Relaxed structures from a DFT study of Pt on Al's site in AlN (P63mc)

They can include metastable forms and reference structures, such as a clean host or a free molecule. Learned potentials proposed many of the starting structures, and made any amorphous part.

A periodic cell (Al31N32Pt, charge -1, net moment 2 μB), relaxed in DD-RSH-CAM:
64
Lattice="7.7677 2.6908 -4.9791 -1.5535 8.0724 -4.9791 7.7677 2.6908 4.9791" pbc="T T T"
N 4.655 9.878 -8.054
N 7.772 9.858 -8.042
Al 3.11 8.978 -7.454
Al 6.205 8.979 -7.461
N 4.642 6.289 -5.564
N 7.723 6.494 -5.627
N 3.159 8.975 -5.559
N 6.202 9.002 -5.569
N 9.34 8.977 -5.564
N 10.875 11.639 -5.563
Pt 7.871 4.424 -5.017
Al 4.622 4.497 -4.967
Al 3.095 7.181 -4.978
Al 6.184 7.201 -4.968
Al 9.305 7.177 -4.973
Al 4.67 9.88 -4.966
Al 7.774 9.851 -4.981
Al 10.87 9.868 -4.965
Al 12.418 12.568 -4.974
N 1.555 4.485 -3.076
N 4.643 4.492 -3.064
N 10.884 4.483 -3.063
N 3.101 7.179 -3.077
N 6.198 7.186 -3.064
N 9.309 7.173 -3.075
N 12.401 7.193 -3.088
N 7.766 9.842 -3.097
N 4.661 9.864 -3.077
N 10.86 9.874 -3.064
N 13.953 9.88 -3.088
N 7.763 4.487 -2.84
Al -0.018 3.608 -2.492
Al 3.098 3.584 -2.483
Al 6.199 3.595 -2.465
Al 9.326 3.584 -2.459
Al 1.559 6.272 -2.477
Al 4.654 6.282 -2.486
Al 7.753 6.288 -2.466
Al 10.862 6.28 -2.481
Al 3.115 8.967 -2.476
Al 6.212 8.978 -2.483
Al 9.313 8.962 -2.475
Al 12.416 8.976 -2.48
N 1.854 0.723 -0.689
N 3.101 3.584 -0.584
N 6.188 3.593 -0.556
N 9.339 3.576 -0.553
N 13.772 6.208 -0.646
N 4.65 6.283 -0.588
N 7.75 6.298 -0.557
N 10.84 6.271 -0.589
N 9.342 8.92 -0.581
N 6.214 8.976 -0.584
Al 3.156 1.787 0.013
Al 4.643 4.494 0.005
Al 7.764 4.487 -0.014
Al 10.889 4.486 -0.003
Al 6.196 7.185 0.005
Al 9.313 7.159 0.014
Al 7.798 9.826 0.013
N 7.768 4.483 1.913
N 10.895 4.498 1.882
Al 6.186 3.591 2.488
Al 9.358 3.566 2.46

A periodic cell (Al31N32Pt, charge -2, net moment 1 μB), relaxed in DD-RSH-CAM:
64
Lattice="7.7677 2.6908 -4.9791 -1.5535 8.0724 -4.9791 7.7677 2.6908 4.9791" pbc="T T T"
N 4.64 9.873 -8.057
N 7.762 9.853 -8.044
Al 6.19 8.978 -7.464
Al 3.088 8.981 -7.449
N 4.625 6.285 -5.563
N 7.703 6.524 -5.622
N 3.127 8.982 -5.555
N 6.18 9.006 -5.579
N 9.338 8.962 -5.562
N 10.872 11.615 -5.561
Al 9.293 7.136 -4.967
Al 3.077 7.186 -4.981
Al 6.169 7.204 -4.972
Al 7.766 9.839 -5.003
Al 4.645 9.88 -4.973
Al 10.86 9.856 -4.965
Al 12.41 12.582 -4.987
Pt 8.164 4.515 -4.902
N 1.541 4.479 -3.075
N 4.632 4.491 -3.08
N 3.09 7.174 -3.078
N 6.184 7.188 -3.069
N 9.311 7.184 -3.062
N 12.396 7.198 -3.094
N 7.751 9.825 -3.125
N 4.659 9.857 -3.091
N 10.85 9.873 -3.061
N 13.941 9.877 -3.087
N 10.897 4.481 -3.046
N 7.728 4.519 -2.777
Al -0.029 3.591 -2.475
Al 3.091 3.583 -2.494
Al 6.186 3.596 -2.482
Al 9.302 3.604 -2.494
Al 1.547 6.265 -2.471
Al 4.644 6.276 -2.493
Al 7.747 6.304 -2.462
Al 10.863 6.279 -2.476
Al 3.116 8.967 -2.473
Al 6.2 8.976 -2.49
Al 9.3 8.967 -2.471
Al 12.406 8.974 -2.477
N 1.876 0.65 -0.773
N 13.747 6.165 -0.676
N 3.114 3.598 -0.604
N 6.175 3.587 -0.568
N 9.336 3.567 -0.567
N 4.644 6.278 -0.592
N 7.738 6.312 -0.551
N 10.822 6.269 -0.588
N 9.33 8.912 -0.574
N 6.199 8.959 -0.591
Al 3.069 1.799 0.016
Al 4.641 4.489 0.003
Al 7.754 4.486 -0.05
Al 10.887 4.478 -0.021
Al 6.184 7.181 0.007
Al 9.304 7.154 0.018
Al 12.409 7.161 -0.011
Al 7.769 9.819 0.005
N 7.752 4.484 1.874
N 10.882 4.497 1.864
Al 9.329 3.56 2.418
Al 6.189 3.586 2.509

A periodic cell (Al31N32Pt, charge -3), relaxed in DD-RSH-CAM:
64
Lattice="7.7677 2.6908 -4.9791 -1.5535 8.0724 -4.9791 7.7677 2.6908 4.9791" pbc="T T T"
N 4.625 9.816 -8.002
N 7.777 9.856 -8.027
Al 3.078 8.969 -7.433
Al 6.205 8.967 -7.442
N 7.767 6.523 -5.67
N 4.634 6.299 -5.564
N 6.208 8.992 -5.558
N 3.124 8.973 -5.547
N 9.361 8.984 -5.549
N 10.899 11.644 -5.544
Al 4.708 4.495 -4.951
Al -0.024 7.229 -4.968
Al 3.087 7.19 -4.967
Al 6.232 7.151 -4.975
Al 9.291 7.168 -4.978
Al 7.782 9.844 -4.965
Al 4.66 9.872 -5.004
Al 10.879 9.883 -4.959
Al 12.466 12.642 -4.942
Pt 7.371 4.265 -4.6
N 1.552 4.493 -3.078
N 10.905 4.494 -3.058
N 3.099 7.189 -3.065
N 6.201 7.191 -3.057
N 9.319 7.202 -3.067
N 12.383 7.216 -3.135
N 4.668 9.845 -3.131
N 7.756 9.848 -3.084
N 10.848 9.872 -3.058
N 13.942 9.876 -3.085
N 4.588 4.497 -3.028
Al 3.074 3.585 -2.468
Al 6.232 3.605 -2.548
N 7.86 4.538 -2.542
Al 1.556 6.266 -2.462
Al 4.652 6.283 -2.484
Al 10.874 6.294 -2.468
Al 3.137 8.99 -2.46
Al 6.202 8.986 -2.485
Al 9.303 8.982 -2.455
Al 12.409 8.976 -2.48
Al 9.375 3.578 -2.433
Al 7.774 6.329 -2.441
N 13.667 6.127 -0.849
N 1.768 0.794 -0.692
N 3.088 3.587 -0.577
N 6.161 3.579 -0.577
N 4.656 6.296 -0.592
N 10.839 6.293 -0.575
N 6.207 8.979 -0.59
N 9.32 8.96 -0.562
N 9.4 3.549 -0.528
N 7.751 6.366 -0.534
Al 7.777 4.496 -0.164
Al 3.091 1.785 0.005
Al 4.635 4.493 -0.029
Al 10.912 4.498 0.014
Al 6.196 7.207 0.017
Al 9.317 7.19 0.027
N 7.766 4.496 1.813
N 10.882 4.504 1.894
Al 6.199 3.6 2.371
Al 9.306 3.599 2.49
Al 7.752 6.274 2.493

A periodic cell (Al31N32Pt, charge +2, atomic moments summing to 0.8 μB), relaxed in r2SCAN:
64
Lattice="7.7677 2.6908 -4.9791 -1.5535 8.0724 -4.9791 7.7677 2.6908 4.9791" pbc="T T T"
N 4.662 9.866 -8.041
N 7.767 9.851 -8.035
Al 3.107 8.96 -7.46
Al 6.209 8.965 -7.45
N 4.658 6.279 -5.56
N 7.727 6.456 -5.588
N 3.116 8.962 -5.564
N 6.204 8.987 -5.561
N 9.326 8.982 -5.565
N 10.877 11.663 -5.562
Pt 7.803 4.522 -5.125
Al 3.098 7.171 -4.968
Al 4.662 9.871 -4.977
Al 7.764 9.859 -4.98
Al 10.878 9.87 -4.962
Al 4.603 4.521 -4.935
Al 6.134 7.236 -4.93
Al 9.372 7.227 -4.936
Al 12.438 12.487 -4.935
N 1.557 4.486 -3.079
N 4.653 4.483 -3.059
N 7.774 4.492 -3.092
N 10.878 4.481 -3.062
N 3.106 7.176 -3.074
N 6.201 7.179 -3.055
N 9.322 7.175 -3.062
N 12.419 7.176 -3.077
N 7.766 9.848 -3.084
N 4.66 9.863 -3.08
N 10.874 9.866 -3.07
N 13.966 9.873 -3.087
Al 3.097 3.579 -2.479
Al 6.174 3.567 -2.473
Al 9.365 3.555 -2.473
Al 1.567 6.275 -2.48
Al 4.649 6.279 -2.471
Al 7.762 6.33 -2.472
Al 10.875 6.275 -2.476
Al 3.115 8.96 -2.481
Al 6.212 8.974 -2.478
Al 9.328 8.972 -2.478
Al 12.424 8.97 -2.483
N 1.666 0.773 -0.607
N 3.093 3.574 -0.577
N 6.22 3.597 -0.579
N 9.314 3.591 -0.579
N 13.907 6.222 -0.607
N 4.65 6.274 -0.58
N 7.766 6.265 -0.58
N 10.881 6.27 -0.582
N 9.332 8.946 -0.584
N 6.216 8.958 -0.582
Al 3.172 1.805 0.043
Al 4.654 4.49 0.002
Al 7.769 4.485 0.021
Al 10.881 4.484 0.006
Al 6.199 7.164 -0.004
Al 9.328 7.164 0.001
Al 7.779 9.764 0.049
N 10.879 4.482 1.906
N 7.775 4.49 1.997
Al 9.36 3.548 2.438
Al 6.183 3.571 2.43
Al 7.757 6.335 2.433

A periodic cell (Al31N32Pt, charge -2, atomic moments summing to 0.8 μB), relaxed in r2SCAN:
64
Lattice="7.7677 2.6908 -4.9791 -1.5535 8.0724 -4.9791 7.7677 2.6908 4.9791" pbc="T T T"
N 4.654 9.846 -8.023
N 7.788 9.859 -8.026
Al 3.104 8.978 -7.453
Al 6.222 8.972 -7.449
N 4.636 6.309 -5.566
N 7.773 6.498 -5.647
N 3.141 8.988 -5.56
N 6.221 9.002 -5.563
N 9.363 8.99 -5.556
N 10.905 11.637 -5.548
Al 4.605 4.517 -4.977
Al -0.035 7.219 -4.955
Al 3.086 7.205 -4.973
Al 6.236 7.176 -4.99
Al 9.305 7.182 -4.986
Al 4.681 9.887 -4.993
Al 7.793 9.853 -4.973
Al 10.888 9.876 -4.967
Al 12.478 12.606 -4.958
Pt 7.554 4.095 -4.892
N 1.568 4.497 -3.085
N 4.654 4.498 -3.071
N 10.919 4.503 -3.052
N 3.116 7.191 -3.077
N 6.219 7.183 -3.084
N 9.329 7.206 -3.078
N 12.399 7.221 -3.129
N 4.685 9.861 -3.11
N 7.775 9.871 -3.082
N 10.868 9.879 -3.066
N 13.963 9.879 -3.094
N 7.854 4.513 -2.782
Al 0 3.601 -2.471
Al 3.104 3.589 -2.488
Al 6.259 3.6 -2.53
Al 1.571 6.276 -2.469
Al 4.672 6.293 -2.497
Al 7.785 6.31 -2.481
Al 10.876 6.302 -2.475
Al 3.15 8.986 -2.461
Al 6.226 8.977 -2.497
Al 9.319 8.988 -2.465
Al 12.423 8.988 -2.484
Al 9.379 3.582 -2.45
N 13.584 6.131 -0.797
N 1.783 0.839 -0.632
N 3.11 3.603 -0.594
N 6.203 3.601 -0.592
N 4.665 6.292 -0.607
N 7.752 6.312 -0.572
N 10.809 6.295 -0.584
N 6.222 8.944 -0.61
N 9.314 8.977 -0.572
N 9.376 3.57 -0.548
Al 7.789 4.492 -0.06
Al 3.15 1.823 0.025
Al 4.656 4.505 -0.03
Al 10.915 4.496 -0.001
Al 6.206 7.182 -0.001
Al 9.292 7.197 0.013
N 7.775 4.5 1.861
N 10.893 4.501 1.888
Al 6.193 3.604 2.404
Al 9.329 3.607 2.501
